Relaxed structures: TiAl

The amount of Rh in TiAl was varied, by putting it in place of one Ti atom in cells of 32, 16 and 8 atoms. In each cell the atoms and the lattice relaxed.

TiAl (P4/mmm), relaxed in rSCAN (VASP):
{"group": "P4/mmm", "cell": {"a": 2.808, "c": 4.062}, "sites": [["Al", "1d", 0.5, 0.5, 0.5], ["Ti", "1a", 0, 0, 0]]}

TiAl (P4/mmm), relaxed in HSE12+SOC (our DFT code):
{"group": "P4/mmm", "cell": {"a": 2.809, "c": 4.048}, "sites": [["Al", "1d", 0.5, 0.5, 0.5], ["Ti", "1a", 0, 0, 0]]}

Rh substituting for Ti in TiAl (P4/mmm), 6.25% Rh, relaxed in r2SCAN (our DFT code):
{"group": "I4/mmm", "cell": {"a": 11.231, "c": 8.066}, "sites": [["Al", "16k", 0.1248, 0.3752, 0.25], ["Al", "16m", 0.1232, 0.1232, 0.2461], ["Rh", "2a", 0, 0, 0], ["Ti", "2b", 0, 0, 0.5], ["Ti", "4c", 0, 0.5, 0], ["Ti", "8h", 0.2496, 0.2496, 0.5], ["Ti", "8i", 0, 0.2493, 0], ["Ti", "8j", 0, 0.2454, 0.5]]}

Rh substituting for Ti in TiAl (P4/mmm), 6.25% Rh, relaxed in PBEsol (our DFT code):
{"group": "I4/mmm", "cell": {"a": 11.167, "c": 8.021}, "sites": [["Al", "16k", 0.1248, 0.3752, 0.25], ["Al", "16m", 0.1231, 0.1231, 0.2456], ["Rh", "2a", 0, 0, 0], ["Ti", "2b", 0, 0, 0.5], ["Ti", "4c", 0, 0.5, 0], ["Ti", "8h", 0.2494, 0.2494, 0.5], ["Ti", "8i", 0, 0.2497, 0], ["Ti", "8j", 0, 0.2453, 0.5]]}

Rh substituting for Ti in TiAl (P4/mmm), 6.25% Rh, relaxed in HSE06 (our DFT code):
{"group": "I4/mmm", "cell": {"a": 11.223, "c": 8.062}, "sites": [["Al", "16k", 0.1247, 0.3753, 0.25], ["Al", "16m", 0.1232, 0.1232, 0.2465], ["Rh", "2a", 0, 0, 0], ["Ti", "2b", 0, 0, 0.5], ["Ti", "4c", 0, 0.5, 0], ["Ti", "8h", 0.2497, 0.2497, 0.5], ["Ti", "8i", 0, 0.2497, 0], ["Ti", "8j", 0, 0.2451, 0.5]]}

Rh substituting for Ti in TiAl (P4/mmm), 12.5% Rh, relaxed in r2SCAN (our DFT code):
{"group": "I4/mmm", "cell": {"a": 7.983, "c": 7.908}, "sites": [["Al", "16n", 0, 0.2462, 0.2472], ["Rh", "2a", 0, 0, 0], ["Ti", "2b", 0, 0, 0.5], ["Ti", "4c", 0, 0.5, 0], ["Ti", "8h", 0.248, 0.248, 0.5]]}

Rh substituting for Ti in TiAl (P4/mmm), 12.5% Rh, relaxed in PBEsol (our DFT code):
{"group": "I4/mmm", "cell": {"a": 7.948, "c": 7.847}, "sites": [["Al", "16n", 0, 0.2459, 0.2465], ["Rh", "2a", 0, 0, 0], ["Ti", "2b", 0, 0, 0.5], ["Ti", "4c", 0, 0.5, 0], ["Ti", "8h", 0.2475, 0.2475, 0.5]]}

Rh substituting for Ti in TiAl (P4/mmm), 12.5% Rh, relaxed in HSE06 (our DFT code):
{"group": "I4/mmm", "cell": {"a": 7.978, "c": 7.9}, "sites": [["Al", "16n", 0, 0.2457, 0.2472], ["Rh", "2a", 0, 0, 0], ["Ti", "2b", 0, 0, 0.5], ["Ti", "4c", 0, 0.5, 0], ["Ti", "8h", 0.2471, 0.2471, 0.5]]}

Rh substituting for Ti in TiAl (P4/mmm), 25% Rh, relaxed in r2SCAN (our DFT code):
{"group": "I4/mmm", "cell": {"a": 5.553, "c": 8.019}, "sites": [["Al", "8f", 0.25, 0.25, 0.25], ["Rh", "2a", 0, 0, 0], ["Ti", "2b", 0, 0, 0.5], ["Ti", "4c", 0, 0.5, 0]]}

Rh substituting for Ti in TiAl (P4/mmm), 25% Rh, relaxed in PBEsol (our DFT code):
{"group": "I4/mmm", "cell": {"a": 5.515, "c": 8.012}, "sites": [["Al", "8f", 0.25, 0.25, 0.25], ["Rh", "2a", 0, 0, 0], ["Ti", "2b", 0, 0, 0.5], ["Ti", "4c", 0, 0.5, 0]]}

Rh substituting for Ti in TiAl (P4/mmm), 25% Rh, relaxed in LDA (GPAW):
{"group": "I4/mmm", "cell": {"a": 5.457, "c": 7.974}, "sites": [["Al", "8f", 0.25, 0.25, 0.25], ["Rh", "2a", 0, 0, 0], ["Ti", "2b", 0, 0, 0.5], ["Ti", "4c", 0, 0.5, 0]]}

Rh substituting for Ti in TiAl (P4/mmm), 25% Rh, relaxed in rSCAN (VASP):
{"group": "I4/mmm", "cell": {"a": 5.544, "c": 8.026}, "sites": [["Al", "8f", 0.25, 0.25, 0.25], ["Rh", "2a", 0, 0, 0], ["Ti", "2b", 0, 0, 0.5], ["Ti", "4c", 0, 0.5, 0]]}

Rh substituting for Ti in TiAl (P4/mmm), 25% Rh, relaxed in HSE06 (our DFT code):
{"group": "I4/mmm", "cell": {"a": 5.568, "c": 7.949}, "sites": [["Al", "8f", 0.25, 0.25, 0.25], ["Rh", "2a", 0, 0, 0], ["Ti", "2b", 0, 0, 0.5], ["Ti", "4c", 0, 0.5, 0]]}

Rh substituting for Ti in TiAl (P4/mmm), 25% Rh, relaxed in HSE12+SOC (our DFT code):
{"group": "I4/mmm", "cell": {"a": 5.563, "c": 7.934}, "sites": [["Al", "8f", 0.25, 0.25, 0.25], ["Rh", "2a", 0, 0, 0], ["Ti", "2b", 0, 0, 0.5], ["Ti", "4c", 0, 0.5, 0]]}
